Computed properties of MgCd4S3Te2 (I-4m2)

The starting structure is that of CdS (F-43m), with 2/5 of the S replaced by Te and 1/5 of the Cd replaced by Mg in one ordered arrangement.

Method
We optimised the atoms and lattice with plane-wave HSE06 in our DFT code, keeping the symmetry. For comparison we relaxed it with r2SCAN (our DFT code) and the machine-learned potential PET-OMat-S+D3(BJ).

Computing times, on virtual CPUs of a shared AMD EPYC server
Method | k-points | One run
HSE06 (our DFT code) | 6×6×6 | 65 s on 12 CPUs
HSE06 (VASP) | 4×4×4 | not given
r2SCAN (our DFT code) | 6×6×6 | 2 min on 1 CPU
TM (VASP) | 6×6×6 | not given
r2SCAN+D3(BJ)-ATM (our DFT code) | 6×6×6 | 78 s on 1 CPU
HSE12s (our DFT code) | 4×4×4 | 98 s on 4 CPUs
PET-OMat-S+D3(BJ) | n/a | under 1 s on 1 CPU
One run is the wall time to compute the 10-atom cell from scratch, at fixed geometry with those k-points, plus any analysis of its bands, orbitals and charges, which differs between methods. Semilocal runs correct the energies, forces and stresses of HSE06 (VASP) for a coarse k-mesh, and a single run's time leaves them out.

Spin-orbit coupling is left out of the properties listed below, though the crystal holds Te. The formation energy's elemental references include the S8 molecule.

Structure
The crystal is tetragonal (I-4m2). Its primitive cell in POSCAR format:
MgCd4S3Te2
1.0
0 -4.3543 0
-4.3543 0 0
2.1772 -2.1772 -15.1896
Mg S Cd Te
1 3 4 2
Direct
0.5 0.5 0
0.8402 0.6598 0.3195
0.25 0.25 0.5
0.6598 0.8402 0.6805
0.705 0.295 0.59
0.1141 0.8859 0.7718
0.8859 0.1141 0.2282
0.295 0.705 0.41
0.0559 0.4441 0.8882
0.4441 0.0559 0.1118

Properties
Property | Method and value
Band gap (eV) | HSE06 gives 1.74, r2SCAN gives 1.36
Formation energy (eV/atom) | HSE06 gives −0.772, r2SCAN gives −0.794, PET-OMat-S+D3(BJ) gives −0.621
Volume per atom (Å³) | HSE06 gives 28.80, r2SCAN gives 28.71, PET-OMat-S+D3(BJ) gives 28.38
Bulk modulus (GPa) | PET-OMat-S+D3(BJ) gives 50

In HSE06 the gap is direct; the valence edge is mainly Te p; the conduction edge is mainly Cd s and S s. LDA in the program VASP disagrees on the band gap, giving 0.69 eV. All-electron WC in the program FLEUR disagrees on the band gap, giving 0.77 eV.

Stability
At 0 K, PBEsol in our DFT code finds no imaginary vibration at the zone centre.